Relaxed structures: ScIn4AlN6

One point defect at a time was put into ScIn4AlN6: Al-on-In antisite (site 3 of 4); Cu interstitial. The perfect cell has 36 atoms. Its lattice was held, and the atoms relaxed.

ScIn4AlN6 (Cm), relaxed in PBE (VASP):
{"group": "Cm", "cell": {"a": 12.782, "b": 3.484, "c": 8.254, "beta": 104.77}, "sites": [["Al", "2a", 0.4436, 0, 0.8922], ["In", "2a", 0.0514, 0, 0.6195], ["In", "2a", 0.1058, 0, 0.2159], ["In", "2a", 0.2269, 0.5, 0.9449], ["In", "2a", 0.2809, 0.5, 0.5577], ["N", "2a", 0.0835, 0.5, 0.051], ["N", "2a", 0.1513, 0.5, 0.6815], ["N", "2a", 0.2647, 0, 0.3942], ["N", "2a", 0.3319, 0, 0.0101], ["N", "2a", 0.4297, 0.5, 0.7684], ["N", "2a", 0.4794, 0.5, 0.3509], ["Sc", "2a", 0.3909, 0, 0.2736]]}

A neutral Al-on-In antisite (site 3 of 4) in ScIn4AlN6 (Cm), 36-atom cell, relaxed in PBE (VASP):
36
Lattice="-2.1058 0 7.9812 -6.3912 -5.2263 -0.0011 6.3912 -5.2263 0.0011" pbc="T T T"
N 4.215 -6.976 0.098
N -2.164 -5.226 0.081
N 4.215 -3.476 0.098
N 0.953 -8.705 0.403
N 0.991 -5.226 0.393
N 0.953 -1.748 0.403
In -5.496 -5.226 1.717
In 0.926 -6.947 1.754
In 0.926 -3.505 1.754
Sc -2.007 -8.73 2.215
Sc -1.971 -5.226 2.185
Sc -2.007 -1.723 2.215
N -1.008 -6.981 2.797
N 5.391 -5.226 2.776
N -1.008 -3.471 2.797
N -3.839 -5.226 3.149
N 2.54 -6.79 3.301
N 2.54 -3.663 3.301
In -3.971 -7.001 4.454
Al 2.383 -5.226 4.466
In -3.971 -3.452 4.454
In -0.6 -6.941 4.937
In -7.098 -5.226 4.928
In -0.6 -3.511 4.937
N 0.672 -5.226 5.341
N 0.485 -8.728 5.429
N 0.485 -1.725 5.429
N 3.722 -5.226 5.991
N -2.491 -6.954 6.122
N -2.491 -3.498 6.122
Al -2.619 -8.703 7.098
Al -2.59 -5.226 7.122
Al -2.619 -1.749 7.098
In -5.487 -6.961 7.533
In 0.944 -5.226 7.488
In -5.487 -3.491 7.533

A neutral Cu interstitial in ScIn4AlN6 (Cm), 36-atom cell, relaxed in PBE (VASP):
37
Lattice="-2.1058 0 7.9812 -6.3912 -5.2263 -0.0011 6.3912 -5.2263 0.0011" pbc="T T T"
N -2.198 -8.665 0.105
N 4.118 -6.809 0.129
N -2.206 -5.216 0.059
N 0.956 -8.652 0.418
N 0.869 -5.182 0.4
N 0.908 -1.643 0.433
In 0.888 -6.925 1.752
In -5.509 -5.107 1.799
In 0.882 -3.46 1.82
Sc -1.997 -5.213 2.149
Sc -1.991 -8.665 2.196
Sc -2.012 -1.681 2.219
N -1.049 -3.446 2.725
N -1.021 -6.928 2.808
N 5.359 -5.18 2.836
N -3.848 -5.228 3.107
N 2.541 -6.945 3.169
N 2.545 -3.459 3.155
In -3.984 -6.935 4.44
In -4.003 -3.487 4.415
In 2.429 -5.202 4.451
In -0.592 -3.533 4.805
In -0.658 -6.954 4.948
In -7.034 -5.193 4.972
N 0.509 -8.68 5.45
N 0.534 -5.24 5.415
N 0.468 -1.744 5.408
N -2.483 -4.015 5.816
N -2.54 -7.042 6.106
N 3.864 -5.011 6.118
Al -2.621 -8.612 7.148
Al -2.678 -5.417 7.072
Cu -1.685 -3.093 7.21
Al -2.752 -1.09 7.389
In -5.501 -6.929 7.516
In 0.783 -5.109 7.532
In -5.467 -3.425 7.544
